Relaxed structures: HfWN2

Biaxial strain was applied to HfWN2 in the (0001) plane. Positive strain is tensile. The atoms and the rest of the lattice relaxed, so that the only stress is the imposed one.

HfWN2 (P-6), +0.8% biaxial strain in the (0001) plane, relaxed in PBE (VASP):
{"group": "P-6", "cell": {"a": 5.296, "c": 5.833}, "sites": [["Hf", "1a", 0, 0, 0], ["Hf", "2i", "2/3", "1/3", 0.2503], ["N", "3j", 0.0126, 0.4072, 0], ["N", "3k", 0.0107, 0.388, 0.5], ["W", "1b", 0, 0, 0.5], ["W", "2h", "1/3", "2/3", 0.2513]]}

HfWN2 (P-6), +1.6% biaxial strain in the (0001) plane, relaxed in PBE (VASP):
{"group": "P-6", "cell": {"a": 5.338, "c": 5.811}, "sites": [["Hf", "1a", 0, 0, 0], ["Hf", "2i", "2/3", "1/3", 0.2503], ["N", "3j", 0.0128, 0.4063, 0], ["N", "3k", 0.0112, 0.3871, 0.5], ["W", "1b", 0, 0, 0.5], ["W", "2h", "1/3", "2/3", 0.251]]}

HfWN2 (P-6), +2.4% biaxial strain in the (0001) plane, relaxed in PBE (VASP):
{"group": "P-6", "cell": {"a": 5.38, "c": 5.791}, "sites": [["Hf", "1a", 0, 0, 0], ["Hf", "2i", "2/3", "1/3", 0.2503], ["N", "3j", 0.0132, 0.4055, 0], ["N", "3k", 0.0116, 0.3862, 0.5], ["W", "1b", 0, 0, 0.5], ["W", "2h", "1/3", "2/3", 0.2508]]}

HfWN2 (P-6), +2.4% biaxial strain in the (0001) plane, other dimensions held, relaxed in PBE (VASP):
{"group": "P-6", "cell": {"a": 5.38, "c": 5.855}, "sites": [["Hf", "1a", 0, 0, 0], ["Hf", "2i", "2/3", "1/3", 0.2502], ["N", "3j", 0.0131, 0.4055, 0], ["N", "3k", 0.0115, 0.3861, 0.5], ["W", "1b", 0, 0, 0.5], ["W", "2h", "1/3", "2/3", 0.2508]]}
